Relaxed structures: NaScO2

Shear strain was applied to NaScO2 between [0001] and [1-100]. The strain is the decrease of the right angle between them, in hundredths of a radian. Only the atoms relaxed in the strained cells.

NaScO2 (R-3m), relaxed in r2SCAN (VASP):
{"group": "R-3m", "cell": {"a": 3.163, "c": 16.17}, "sites": [["Na", "3a", 0, 0, 0], ["O", "6c", 0, 0, 0.2353], ["Sc", "3b", 0, 0, 0.5]]}

NaScO2 (R-3m), relaxed in TPSS (VASP):
{"group": "R-3m", "cell": {"a": 3.177, "c": 16.372}, "sites": [["Na", "3a", 0, 0, 0], ["O", "6c", 0, 0, 0.2345], ["Sc", "3b", 0, 0, 0.5]]}

NaScO2 (R-3m), +2.25% shear strain between [0001] and [1-100], relaxed in r2SCAN (VASP):
{"group": "C2/m", "cell": {"a": 5.479, "b": 3.163, "c": 5.652, "beta": 107.56}, "sites": [["Na", "2a", 0, 0, 0], ["O", "4i", 0.232, 0, 0.7058], ["Sc", "2d", 0, 0.5, 0.5]]}

NaScO2 (R-3m), +2.25% shear strain between [0001] and [1-100], relaxed in PBEsol (VASP):
{"group": "C2/m", "cell": {"a": 5.457, "b": 3.151, "c": 5.668, "beta": 107.43}, "sites": [["Na", "2a", 0, 0, 0], ["O", "4i", 0.2313, 0, 0.7038], ["Sc", "2d", 0, 0.5, 0.5]]}

NaScO2 (R-3m), +2.25% shear strain between [0001] and [1-100], relaxed in HSE06 (VASP):
{"group": "C2/m", "cell": {"a": 5.478, "b": 3.163, "c": 5.687, "beta": 107.43}, "sites": [["Na", "2a", 0, 0, 0], ["O", "4i", 0.231, 0, 0.7029], ["Sc", "2d", 0, 0.5, 0.5]]}

NaScO2 (R-3m), +4.5% shear strain between [0001] and [1-100], relaxed in r2SCAN (VASP):
{"group": "C2/m", "cell": {"a": 5.48, "b": 3.163, "c": 5.614, "beta": 106.39}, "sites": [["Na", "2a", 0, 0, 0], ["O", "4i", 0.2288, 0, 0.7057], ["Sc", "2d", 0, 0.5, 0.5]]}

NaScO2 (R-3m), +4.5% shear strain between [0001] and [1-100], relaxed in PBEsol (VASP):
{"group": "C2/m", "cell": {"a": 5.458, "b": 3.151, "c": 5.63, "beta": 106.26}, "sites": [["Na", "2a", 0, 0, 0], ["O", "4i", 0.228, 0, 0.7036], ["Sc", "2d", 0, 0.5, 0.5]]}

NaScO2 (R-3m), +4.5% shear strain between [0001] and [1-100], relaxed in HSE06 (VASP):
{"group": "C2/m", "cell": {"a": 5.479, "b": 3.163, "c": 5.649, "beta": 106.27}, "sites": [["Na", "2a", 0, 0, 0], ["O", "4i", 0.2277, 0, 0.7028], ["Sc", "2d", 0, 0.5, 0.5]]}

NaScO2 (R-3m), +6.75% shear strain between [0001] and [1-100], relaxed in r2SCAN (VASP):
{"group": "C2/m", "cell": {"a": 5.481, "b": 3.163, "c": 5.576, "beta": 105.21}, "sites": [["Na", "2a", 0, 0, 0], ["O", "4i", 0.2257, 0, 0.7055], ["Sc", "2d", 0, 0.5, 0.5]]}

NaScO2 (R-3m), +6.75% shear strain between [0001] and [1-100], relaxed in PBEsol (VASP):
{"group": "C2/m", "cell": {"a": 5.46, "b": 3.151, "c": 5.592, "beta": 105.08}, "sites": [["Na", "2a", 0, 0, 0], ["O", "4i", 0.2248, 0, 0.7034], ["Sc", "2d", 0, 0.5, 0.5]]}

NaScO2 (R-3m), +6.75% shear strain between [0001] and [1-100], relaxed in TPSS (VASP):
{"group": "C2/m", "cell": {"a": 5.505, "b": 3.177, "c": 5.642, "beta": 105.07}, "sites": [["Na", "2a", 0, 0, 0], ["O", "4i", 0.2246, 0, 0.7033], ["Sc", "2d", 0, 0.5, 0.5]]}

NaScO2 (R-3m), +6.75% shear strain between [0001] and [1-100], relaxed in HSE06 (VASP):
{"group": "C2/m", "cell": {"a": 5.481, "b": 3.163, "c": 5.611, "beta": 105.09}, "sites": [["Na", "2a", 0, 0, 0], ["O", "4i", 0.2245, 0, 0.7026], ["Sc", "2d", 0, 0.5, 0.5]]}
